Tetragonal RhAu2Zn3 from first principles

This crystal was modelled from RhNi2Zn3 (P4/mmm) by replacing Ni by Au.

Method
r2SCAN: meta-GGA DFT, gave the structure
PBEsol: plane-wave DFT, relaxed for itself

Computing times, on virtual CPUs of a shared Intel Xeon server
Method | k-points | One run
r2SCAN | 13×13×5 | 52 s on 1 CPU
PBEsol | 13×13×5 | 55 s on 1 CPU
r2SCAN+rVV10 | 13×13×5 | 42 s on 1 CPU
HSE06 | 11×11×4 | 64 s on 6 CPUs
HISS | 11×11×4 | 1.7 min on 6 CPUs
One run is the wall time to compute the 6-atom cell from scratch, at fixed geometry with those k-points, plus any analysis of its bands, orbitals and charges, which differs between methods.

The plasma energy is the unscreened one, from the bands' slopes on the Fermi surface, which was sampled on a fine grid of its own, and not on the k-mesh. It is not the plasmon's energy, which is shifted by transitions between bands. Among metals that have been measured, Drude fits to optical data mostly come within 10% of such values for simple and noble metals. They are up to about 40% lower for transition metals and their compounds, and lower still for strongly correlated ones. The mean over directions is a root mean square. Spin-orbit coupling can matter with Au: in tests on metals with 5d elements, it lowered the plasma energy by 5% typically and 17% at most. The resistivity is only the part that phonons cause in a perfect, ordered crystal, by the Boltzmann equation with harmonic phonons and no thermal expansion. In tests, half of 74 compounds measured 1.1 to 2 times r2SCAN's value, or 1.2 to 2.1 times PBEsol's, in part from their defects. A quarter measured more, carbides often several times as much, and a few about a third less than was computed. Spin-orbit coupling is left out, and can matter with Au: in tests with Ta, W, Re, Ir and Pt, leaving it out put the resistivity 4 to 36% low. The mean over directions is the inverse of the mean conductivity, and is near a polycrystal's value.

Structure
Tetragonal, P4/mmm (No. 123), with a = 3.032 Å, c = 9.680 Å
Au 2g (0, 0, 0.323)
Zn 1d (1/2, 1/2, 1/2), 2h (1/2, 1/2, 0.148)
Rh 1a (0, 0, 0)

Properties
Formation energy (eV/atom): r2SCAN gives −0.318, PBEsol gives −0.298
Volume per atom (Å³): r2SCAN gives 14.83, PBEsol gives 14.57
Resistivity from phonons at 300 K (mean over directions), in μΩ cm: r2SCAN gives 8.94, PBEsol gives 8.49
Drude plasma energy (mean over directions), in eV: r2SCAN gives 6.76, PBEsol gives 6.59

It has no band gap in r2SCAN. It has none in HSE06 or HISS either.

Stability
At 0 K, r2SCAN finds no imaginary vibration in a supercell of 192 atoms.